Computed properties of Ti9Al4Ga2 (Cm)

Ti9Al4Ga2 was modelled from Ti3Al2 (R-3m) by replacing 33.3% of the Al by Ga in an ordered pattern.

How was it computed?
The geometry is from PBEsol (VASP, 450 eV cutoff) under symmetry constraints. Single-point runs followed with N12 (VASP). Values from the machine-learned potential PET-OMat-S follow a separate relaxation.

Computing times, on virtual CPUs of a shared AMD EPYC server
Method | k-points | One run
PBEsol (VASP) | 6×6×6 | not given
N12 (VASP) | 6×6×6 | not given
PET-OMat-S | n/a | under 1 s on 1 CPU
PBEsol+DMFT (w2dynamics) | 8×8×8 | 25 min on 16 CPUs
One run is the wall time to compute the 15-atom cell from scratch, at fixed geometry with those k-points, plus any analysis of its bands, orbitals and charges, which differs between methods. DMFT's k-points and times are for primitive cells, which can have fewer atoms, and one run covers its bands and all the iterations of its loop.

N12 is a nonseparable gradient functional of the Minnesota family, fitted to molecules and solids. The spins were started parallel, and another order may lie lower.

Where are the atoms?
The crystal is monoclinic (Cm). Its primitive cell in fractional coordinates:
a, b, c = 5.301, 6.924, 7.7 Å; α, β, γ = 111.73°, 76.08°, 76.68°
Al 0.8076 0.3995 0
Al 0.1887 0.5848 0
Al 0.5183 0.2604 0.3291
Al 0.8474 0.9313 0.6709
Ga 0.1473 0.0749 0.3317
Ga 0.479 0.7432 0.6683
Ti 0.0045 0.9926 0
Ti 0.3287 0.6725 0.3381
Ti 0.6668 0.3344 0.6619
Ti 0.4001 0.199 0
Ti 0.7468 0.8725 0.3321
Ti 0.0789 0.5404 0.6679
Ti 0.5937 0.7964 0
Ti 0.9274 0.4678 0.3375
Ti 0.2648 0.1303 0.6625

What does the calculation predict?
Property | Method and value
Formation energy (eV/atom) | PBEsol gives −0.334, PET-OMat-S gives −0.323
Spin moment per atom (μB) | PBEsol gives 0.15, N12 gives 0.00
Volume per atom (Å³) | PBEsol gives 15.89, PET-OMat-S gives 16.44
Bulk modulus (GPa) | PET-OMat-S gives 113

It has no band gap in PBEsol, and the states at the Fermi level are mainly Ti d. Dynamical mean-field theory (PBEsol+DMFT in w2dynamics; U = 3.7 eV and J = 0.57 eV on Ti d) describes the paramagnet at 600 K. Such results depend on U and J. The paramagnet is a Fermi liquid. It has a mass enhancement of 1.3 and no large unscreened d moment.

What is known of its stability?
At 0 K, PET-OMat-S finds no imaginary vibration in a supercell of 60 atoms.